Relaxed structures: Cd2Zn2Se2TeS

One point defect at a time was put into Cd2Zn2Se2TeS: Zn vacancy (next to 3 S and 1 Se); Cd-on-Te antisite. The perfect cell has 32 atoms. Its lattice was held, and the atoms relaxed.

Cd2Zn2Se2TeS (P3m1), relaxed in PBEsol (VASP):
{"group": "P3m1", "cell": {"a": 4.165, "c": 13.745}, "sites": [["Cd", "1c", "2/3", "1/3", 0.013], ["Cd", "1c", "2/3", "1/3", 0.4902], ["S", "1c", "2/3", "1/3", 0.1965], ["Se", "1a", 0, 0, 0.4171], ["Se", "1a", 0, 0, 0.9396], ["Te", "1c", "2/3", "1/3", 0.6931], ["Zn", "1a", 0, 0, 0.2395], ["Zn", "1a", 0, 0, 0.7627]]}

A neutral Zn vacancy (next to 3 S and 1 Se) in Cd2Zn2Se2TeS (P3m1), 32-atom cell, spin-polarized, relaxed in PBEsol (VASP):
{"group": "P3m1", "cell": {"a": 8.33, "c": 13.745}, "sites": [["Cd", "1b", "1/3", "2/3", 0.0206], ["Cd", "1b", "1/3", "2/3", 0.4811], ["Cd", "3d", 0.3113, 0.1557, 0.4844], ["Cd", "3d", 0.3374, 0.1687, 0.0203], ["S", "1b", "1/3", "2/3", 0.2016], ["S", "3d", 0.3526, 0.1763, 0.1984], ["Se", "1a", 0, 0, 0.3912], ["Se", "1a", 0, 0, 0.9449], ["Se", "3d", 0.0015, 0.5008, 0.9394], ["Se", "3d", 0.5027, 0.0054, 0.4194], ["Te", "1b", "1/3", "2/3", 0.6884], ["Te", "3d", 0.3307, 0.1654, 0.6912], ["Zn", "1a", 0, 0, 0.7707], ["Zn", "3d", 0.0015, 0.5008, 0.7648], ["Zn", "3d", 0.5075, 0.0149, 0.2384]]}

A neutral Cd-on-Te antisite in Cd2Zn2Se2TeS (P3m1), 32-atom cell, relaxed in PBEsol (VASP):
{"group": "P3m1", "cell": {"a": 8.33, "c": 13.745}, "sites": [["Cd", "1a", 0, 0, 0.0142], ["Cd", "1a", 0, 0, 0.4843], ["Cd", "1a", 0, 0, 0.683], ["Cd", "3d", 0.0006, 0.5003, 0.4895], ["Cd", "3d", 0.5003, 0.0006, 0.0146], ["S", "1a", 0, 0, 0.197], ["S", "3d", 0.5008, 0.0015, 0.1974], ["Se", "1c", "2/3", "1/3", 0.4182], ["Se", "1c", "2/3", "1/3", 0.9406], ["Se", "3d", 0.1669, 0.3339, 0.9406], ["Se", "3d", 0.1679, 0.3357, 0.4157], ["Te", "3d", 0.5002, 0.0004, 0.6934], ["Zn", "1c", "2/3", "1/3", 0.2402], ["Zn", "1c", "2/3", "1/3", 0.7647], ["Zn", "3d", 0.1674, 0.3347, 0.2382], ["Zn", "3d", 0.1691, 0.3383, 0.7655]]}
